Relaxed structures: Cu2InGaS4

In Cu2InGaS4, one Cu atom in 8 (site 1 of 2) was replaced by Mn, Zn or Pb. All runs used one cell of 32 atoms, in which the atoms and the lattice relaxed.

Cu2InGaS4 (I-4), relaxed in PBE (GPAW):
{"group": "I-4", "cell": {"a": 5.486, "c": 10.97}, "sites": [["Cu", "2a", 0, 0, 0], ["Cu", "2d", 0, 0.5, 0.75], ["Ga", "2c", 0, 0.5, 0.25], ["In", "2b", 0, 0, 0.5], ["S", "8g", 0.2349, 0.7639, 0.8693]]}

Mn substituting for Cu (site 1 of 2) in Cu2InGaS4 (I-4), 1 in 8, spin-polarized, relaxed in PBE (GPAW):
{"group": "I-4", "cell": {"a": 7.792, "c": 22.064}, "sites": [["Cu", "2a", 0, 0, 0], ["Cu", "2c", 0, 0.5, 0.25], ["Cu", "2d", 0, 0.5, 0.75], ["Cu", "8g", 0.2469, 0.2508, 0.1257], ["Ga", "4e", 0, 0, 0.25], ["Ga", "4f", 0, 0.5, 0.0004], ["In", "8g", 0.2456, 0.7498, 0.1266], ["Mn", "2b", 0, 0, 0.5], ["S", "8g", 0.0138, 0.2511, 0.5616], ["S", "8g", 0.0147, 0.2483, 0.0597], ["S", "8g", 0.0154, 0.749, 0.3092], ["S", "8g", 0.0156, 0.7492, 0.8094]]}

Zn substituting for Cu (site 1 of 2) in Cu2InGaS4 (I-4), 1 in 8, relaxed in PBE (GPAW):
{"group": "I-4", "cell": {"a": 7.789, "c": 22.18}, "sites": [["Cu", "2a", 0, 0, 0], ["Cu", "2c", 0, 0.5, 0.25], ["Cu", "2d", 0, 0.5, 0.75], ["Cu", "8g", 0.2482, 0.2508, 0.1253], ["Ga", "4e", 0, 0, 0.2498], ["Ga", "4f", 0, 0.5, 0.0025], ["In", "8g", 0.2448, 0.7495, 0.1275], ["S", "8g", 0.013, 0.2528, 0.5609], ["S", "8g", 0.0153, 0.2474, 0.0599], ["S", "8g", 0.0167, 0.7487, 0.8093], ["S", "8g", 0.0171, 0.7493, 0.3089], ["Zn", "2b", 0, 0, 0.5]]}

Pb substituting for Cu (site 1 of 2) in Cu2InGaS4 (I-4), 1 in 8, relaxed in PBE (GPAW):
{"group": "I-4", "cell": {"a": 7.922, "c": 22.216}, "sites": [["Cu", "2a", 0, 0, 0], ["Cu", "2c", 0, 0.5, 0.25], ["Cu", "2d", 0, 0.5, 0.75], ["Cu", "8g", 0.2341, 0.2496, 0.1283], ["Ga", "4e", 0, 0, 0.2544], ["Ga", "4f", 0, 0.5, 0.5006], ["In", "8g", 0.235, 0.7587, 0.1302], ["Pb", "2b", 0, 0, 0.5], ["S", "8g", 0.0134, 0.7461, 0.3102], ["S", "8g", 0.0146, 0.2846, 0.5736], ["S", "8g", 0.0147, 0.2487, 0.0583], ["S", "8g", 0.0195, 0.7556, 0.8052]]}
